Relaxed structures: Ba5Sr2Au2

One point defect at a time was put into Ba5Sr2Au2: Sr interstitial; O interstitial. The perfect cell has 36 atoms. Its lattice was held, and the atoms relaxed.

A neutral Sr interstitial in Ba5Sr2Au2 (P-3m1), 36-atom cell, relaxed in r2SCAN (doubtful: the cell, or its vacuum, may be too small for this result):
37
Lattice="9.1692 0 0 -4.5846 7.9408 0 0 0 26.2093" pbc="T T T"
Ba -1.695 4.476 0.024
Ba 2.895 4.577 0.124
Ba 4.983 0.582 0.3
Ba 0.693 0.562 0.606
Au 7.374 1.851 2.125
Au 0.502 5.802 2.111
Au 5.224 5.711 2.216
Au 2.892 1.985 2.342
Ba 2.825 7.075 3.942
Ba 0.465 3.205 4.043
Ba 5.193 3.146 4.134
Ba -1.74 7.132 4.078
Sr 0.302 0.339 7.646
Sr 4.977 0.34 7.722
Sr 2.61 4.334 7.694
Sr -1.911 4.38 7.776
Ba 2.446 1.462 11.128
Ba 7.125 1.521 11.211
Ba 4.727 5.436 11.181
Ba 0.266 5.527 11.328
Ba -2.324 6.041 14.749
Ba 4.558 1.91 14.793
Ba 0.021 2.077 14.972
Ba 2.468 5.986 15.156
Sr 6.536 3.437 18.058
Sr -0.314 6.971 18.238
Sr 2.103 3.046 18.59
Sr 4.423 7.352 18.957
Ba 5.461 1.263 21.114
Ba -1.46 4.697 22.129
Ba 2.925 4.884 22.296
Ba 2.312 0.658 22.905
Au 0.554 6.843 23.565
Sr 7.721 0.723 23.792
Au 5.297 3.046 23.911
Au 0.641 3.115 24.257
Au 5.2 6.149 24.286

A neutral Sr interstitial in Ba5Sr2Au2 (P-3m1), 36-atom cell, relaxed in PBEsol (doubtful: the cell, or its vacuum, may be too small for this result):
37
Lattice="8.921 0 0 -4.4605 7.7259 0 0 0 25.4621" pbc="T T T"
Ba -1.558 4.303 0.011
Ba 2.896 4.529 0.065
Ba 4.854 0.569 0.273
Ba 0.859 0.521 0.626
Au 7.256 1.703 2.018
Au 0.515 5.635 2.068
Au 5.21 5.498 2.187
Au 2.903 2.028 2.342
Ba 2.821 6.792 3.842
Ba 0.467 3.092 3.965
Ba -1.619 6.971 4.031
Ba 5.198 2.999 4.1
Sr 0.267 0.197 7.473
Sr 2.538 4.041 7.513
Sr 4.858 0.178 7.58
Sr -1.854 4.12 7.639
Ba 2.307 1.248 10.823
Ba 4.526 5.119 10.876
Ba 6.855 1.289 10.982
Ba 0.186 5.171 11.053
Ba 4.163 2.186 14.343
Ba -2.501 6.114 14.301
Ba -0.204 2.287 14.561
Ba 2.158 6.131 14.681
Sr 6.066 3.492 17.605
Sr -0.613 7.085 17.598
Sr 1.777 3.271 18.013
Sr 4.171 7.365 18.188
Ba 5.529 0.881 20.53
Ba -1.36 4.533 21.394
Ba 3.109 4.77 21.505
Ba 2.329 0.705 22.156
Au 0.733 6.322 23.062
Au 5.21 2.9 23.165
Sr 7.621 0.718 23.281
Au 0.766 3.181 23.444
Au 5.23 5.97 23.563

A neutral O interstitial in Ba5Sr2Au2 (P-3m1), 36-atom cell, spin-polarized, relaxed in r2SCAN:
{"group": "P3m1", "cell": {"a": 9.169, "c": 26.209}, "sites": [["Au", "1a", 0, 0, 0.9274], ["Au", "1c", "2/3", "1/3", 0.0804], ["Au", "3d", 0.167, 0.334, 0.0804], ["Au", "3d", 0.5025, 0.0049, 0.9265], ["Ba", "1a", 0, 0, 0.151], ["Ba", "1a", 0, 0, 0.5851], ["Ba", "1b", "1/3", "2/3", 0.0034], ["Ba", "1c", "2/3", "1/3", 0.4282], ["Ba", "1c", "2/3", "1/3", 0.8524], ["Ba", "3d", 0.0016, 0.5008, 0.5742], ["Ba", "3d", 0.1676, 0.3351, 0.4275], ["Ba", "3d", 0.1676, 0.3352, 0.8574], ["Ba", "3d", 0.3342, 0.1671, 0.0039], ["Ba", "3d", 0.5005, 0.0011, 0.1517], ["O", "1a", 0, 0, 0.6819], ["Sr", "1b", "1/3", "2/3", 0.292], ["Sr", "1b", "1/3", "2/3", 0.7128], ["Sr", "3d", 0.2851, 0.1426, 0.7069], ["Sr", "3d", 0.3338, 0.1669, 0.2928]]}

A neutral O interstitial in Ba5Sr2Au2 (P-3m1), 36-atom cell, spin-polarized, relaxed in PBEsol:
{"group": "P3m1", "cell": {"a": 8.921, "c": 25.462}, "sites": [["Au", "1a", 0, 0, 0.9262], ["Au", "1c", "2/3", "1/3", 0.0828], ["Au", "3d", 0.1673, 0.3347, 0.0821], ["Au", "3d", 0.5022, 0.0044, 0.9249], ["Ba", "1a", 0, 0, 0.1533], ["Ba", "1a", 0, 0, 0.5804], ["Ba", "1b", "1/3", "2/3", 0.0032], ["Ba", "1c", "2/3", "1/3", 0.4302], ["Ba", "1c", "2/3", "1/3", 0.8504], ["Ba", "3d", 0.0004, 0.5002, 0.1541], ["Ba", "3d", 0.0011, 0.5006, 0.5711], ["Ba", "3d", 0.1664, 0.3327, 0.4301], ["Ba", "3d", 0.1665, 0.3331, 0.855], ["Ba", "3d", 0.334, 0.167, 0.0042], ["O", "1a", 0, 0, 0.679], ["Sr", "1b", "1/3", "2/3", 0.2957], ["Sr", "1b", "1/3", "2/3", 0.709], ["Sr", "3d", 0.2901, 0.145, 0.7054], ["Sr", "3d", 0.3332, 0.1666, 0.2958]]}
